Relaxed structures: Sc2S3

In Sc2S3, every Sc atom was replaced by Al, Y or In. Each began in the structure of Sc2S3, and the atoms and the lattice relaxed within its symmetry.

Sc2S3 (C2/m), relaxed in HSE06 (our DFT code):
{"group": "C2/m", "cell": {"a": 6.397, "b": 11.062, "c": 6.372, "beta": 109.55}, "sites": [["S", "4i", 0.2372, 0.5, 0.2442], ["S", "8j", 0.2486, 0.3383, 0.7603], ["Sc", "2a", 0, 0, 0], ["Sc", "2d", 0, 0.5, 0.5], ["Sc", "4g", 0, 0.3332, 0]]}

Sc2S3 (C2/m), relaxed in TM (VASP):
{"group": "C2/m", "cell": {"a": 6.352, "b": 11.007, "c": 6.329, "beta": 109.52}, "sites": [["S", "4i", 0.243, 0.5, 0.2477], ["S", "8j", 0.2491, 0.3362, 0.7552], ["Sc", "2a", 0, 0, 0], ["Sc", "2d", 0, 0.5, 0.5], ["Sc", "4g", 0, 0.3331, 0]]}

Sc2S3 (C2/m), relaxed in LDA (CP2K):
{"group": "C2/m", "cell": {"a": 6.231, "b": 10.786, "c": 6.201, "beta": 109.52}, "sites": [["S", "4i", 0.2447, 0.5, 0.2492], ["S", "8j", 0.2492, 0.3356, 0.7535], ["Sc", "2a", 0, 0, 0], ["Sc", "2d", 0, 0.5, 0.5], ["Sc", "4g", 0, 0.3329, 0]]}

Al2S3 (C2/m), relaxed in HSE06 (our DFT code):
{"group": "C2/m", "cell": {"a": 6.017, "b": 10.406, "c": 6.091, "beta": 110.02}, "sites": [["Al", "2a", 0, 0, 0], ["Al", "2d", 0, 0.5, 0.5], ["Al", "4g", 0, 0.3449, 0], ["S", "4i", 0.2384, 0.5, 0.2552], ["S", "8j", 0.2469, 0.3404, 0.7737]]}

Al2S3 (C2/m), relaxed in TM (VASP):
{"group": "C2/m", "cell": {"a": 5.971, "b": 10.332, "c": 6.042, "beta": 109.93}, "sites": [["Al", "2a", 0, 0, 0], ["Al", "2d", 0, 0.5, 0.5], ["Al", "4g", 0, 0.3443, 0], ["S", "4i", 0.2427, 0.5, 0.2561], ["S", "8j", 0.247, 0.3389, 0.7693]]}

Al2S3 (C2/m), relaxed in LDA (CP2K):
{"group": "C2/m", "cell": {"a": 5.941, "b": 10.279, "c": 6.01, "beta": 110.05}, "sites": [["Al", "2a", 0, 0, 0], ["Al", "2d", 0, 0.5, 0.5], ["Al", "4g", 0, 0.3448, 0], ["S", "4i", 0.2427, 0.5, 0.2569], ["S", "8j", 0.2468, 0.3391, 0.7703]]}

Y2S3 (C2/m), relaxed in HSE06 (our DFT code):
{"group": "C2/m", "cell": {"a": 6.855, "b": 11.844, "c": 6.759, "beta": 109.51}, "sites": [["S", "4i", 0.231, 0.5, 0.2387], ["S", "8j", 0.2487, 0.3398, 0.7634], ["Y", "2a", 0, 0, 0], ["Y", "2d", 0, 0.5, 0.5], ["Y", "4g", 0, 0.3308, 0]]}

Y2S3 (C2/m), relaxed in PBEsol (our DFT code):
{"group": "C2/m", "cell": {"a": 6.774, "b": 11.712, "c": 6.674, "beta": 109.49}, "sites": [["S", "4i", 0.2347, 0.5, 0.241], ["S", "8j", 0.249, 0.3385, 0.7599], ["Y", "2a", 0, 0, 0], ["Y", "2d", 0, 0.5, 0.5], ["Y", "4g", 0, 0.3306, 0]]}

Y2S3 (C2/m), relaxed in TM (VASP):
{"group": "C2/m", "cell": {"a": 6.799, "b": 11.761, "c": 6.701, "beta": 109.52}, "sites": [["S", "4i", 0.237, 0.5, 0.2425], ["S", "8j", 0.2491, 0.3378, 0.7583], ["Y", "2a", 0, 0, 0], ["Y", "2d", 0, 0.5, 0.5], ["Y", "4g", 0, 0.331, 0]]}

Y2S3 (C2/m), relaxed in LDA (CP2K):
{"group": "C2/m", "cell": {"a": 6.681, "b": 11.553, "c": 6.567, "beta": 109.54}, "sites": [["S", "4i", 0.2384, 0.5, 0.2439], ["S", "8j", 0.2491, 0.3373, 0.7566], ["Y", "2a", 0, 0, 0], ["Y", "2d", 0, 0.5, 0.5], ["Y", "4g", 0, 0.3309, 0]]}

In2S3 (C2/m), relaxed in HSE06 (our DFT code):
{"group": "C2/m", "cell": {"a": 6.573, "b": 11.388, "c": 6.6, "beta": 109.84}, "sites": [["In", "2a", 0, 0, 0], ["In", "2d", 0, 0.5, 0.5], ["In", "4g", 0, 0.3428, 0], ["S", "4i", 0.2369, 0.5, 0.2569], ["S", "8j", 0.2474, 0.3405, 0.7736]]}

In2S3 (C2/m), relaxed in TM (VASP):
{"group": "C2/m", "cell": {"a": 6.506, "b": 11.288, "c": 6.547, "beta": 109.85}, "sites": [["In", "2a", 0, 0, 0], ["In", "2d", 0, 0.5, 0.5], ["In", "4g", 0, 0.3429, 0], ["S", "4i", 0.246, 0.5, 0.2594], ["S", "8j", 0.247, 0.3378, 0.7664]]}

In2S3 (C2/m), relaxed in LDA (CP2K):
{"group": "C2/m", "cell": {"a": 6.472, "b": 11.224, "c": 6.502, "beta": 109.97}, "sites": [["In", "2a", 0, 0, 0], ["In", "2d", 0, 0.5, 0.5], ["In", "4g", 0, 0.3429, 0], ["S", "4i", 0.2447, 0.5, 0.2587], ["S", "8j", 0.2466, 0.3384, 0.768]]}

Y2S3 (C2/m), held on the lattice of Sc2S3, relaxed in HSE06 (our DFT code):
{"group": "C2/m", "cell": {"a": 6.397, "b": 11.062, "c": 6.372, "beta": 109.55}, "sites": [["S", "4i", 0.2429, 0, 0.7418], ["S", "8j", 0.2495, 0.3311, 0.7422], ["Y", "2a", 0, 0, 0], ["Y", "2d", 0, 0.5, 0.5], ["Y", "4g", 0, 0.3326, 0]]}

Y2S3 (C2/m), held on the lattice of Sc2S3, relaxed in PBEsol (our DFT code):
{"group": "C2/m", "cell": {"a": 6.314, "b": 10.926, "c": 6.288, "beta": 109.5}, "sites": [["S", "4i", 0.2372, 0, 0.7363], ["S", "8j", 0.2499, 0.1707, 0.2618], ["Y", "2a", 0, 0, 0], ["Y", "2d", 0, 0.5, 0.5], ["Y", "4g", 0, 0.3337, 0]]}

Y2S3 (C2/m), held on the lattice of Sc2S3, relaxed in r2SCAN (our DFT code):
{"group": "C2/m", "cell": {"a": 6.402, "b": 11.073, "c": 6.37, "beta": 109.55}, "sites": [["S", "4i", 0.2421, 0, 0.7411], ["S", "8j", 0.2496, 0.3308, 0.7415], ["Y", "2a", 0, 0, 0], ["Y", "2d", 0, 0.5, 0.5], ["Y", "4g", 0, 0.3326, 0]]}

Y2S3 (C2/m), held on the lattice of Sc2S3, relaxed in TM (VASP):
{"group": "C2/m", "cell": {"a": 6.353, "b": 11.007, "c": 6.329, "beta": 109.53}, "sites": [["S", "4i", 0.2373, 0, 0.7366], ["S", "8j", 0.2499, 0.1707, 0.2617], ["Y", "2a", 0, 0, 0], ["Y", "2d", 0, 0.5, 0.5], ["Y", "4g", 0, 0.3338, 0]]}

Y2S3 (C2/m), held on the lattice of Sc2S3, relaxed in LDA (CP2K):
{"group": "C2/m", "cell": {"a": 6.231, "b": 10.787, "c": 6.201, "beta": 109.52}, "sites": [["S", "4i", 0.2339, 0, 0.7331], ["S", "8j", 0.2497, 0.1717, 0.264], ["Y", "2a", 0, 0, 0], ["Y", "2d", 0, 0.5, 0.5], ["Y", "4g", 0, 0.3344, 0]]}
